Relaxed structures: Li2PtOsO6

Biaxial strain was applied to Li2PtOsO6 in the (0001) plane. Positive strain is tensile. Indices refer to the conventional cell of the ordered crystal (R-3). The atoms and the rest of the lattice relaxed, so that the only stress is the imposed one.

Li2PtOsO6 (R-3), -1% biaxial strain in the (0001) plane, relaxed in PBE (VASP):
{"group": "R-3", "cell": {"a": 5.085, "c": 13.482}, "sites": [["Li", "6c", 0, 0, 0.213], ["O", "18f", 0.0167, 0.7025, 0.0839], ["Os", "3a", 0, 0, 0], ["Pt", "3b", 0, 0, 0.5]]}

Li2PtOsO6 (R-3), -2% biaxial strain in the (0001) plane, relaxed in PBE (VASP):
{"group": "R-3", "cell": {"a": 5.034, "c": 13.613}, "sites": [["Li", "6c", 0, 0, 0.2096], ["O", "18f", 0.015, 0.7001, 0.0836], ["Os", "3a", 0, 0, 0], ["Pt", "3b", 0, 0, 0.5]]}

Li2PtOsO6 (R-3), -3% biaxial strain in the (0001) plane, relaxed in PBE (VASP):
{"group": "R-3", "cell": {"a": 4.983, "c": 13.744}, "sites": [["Li", "6c", 0, 0, 0.2061], ["O", "18f", 0.0131, 0.3155, 0.0834], ["Os", "3a", 0, 0, 0], ["Pt", "3b", 0, 0, 0.5]]}

Li2PtOsO6 (R-3), -3% biaxial strain in the (0001) plane, other dimensions held, relaxed in PBE (VASP):
{"group": "R-3", "cell": {"a": 4.983, "c": 13.35}, "sites": [["Li", "6c", 0, 0, 0.2069], ["O", "18f", 0.0105, 0.3156, 0.0839], ["Os", "3a", 0, 0, 0], ["Pt", "3b", 0, 0, 0.5]]}
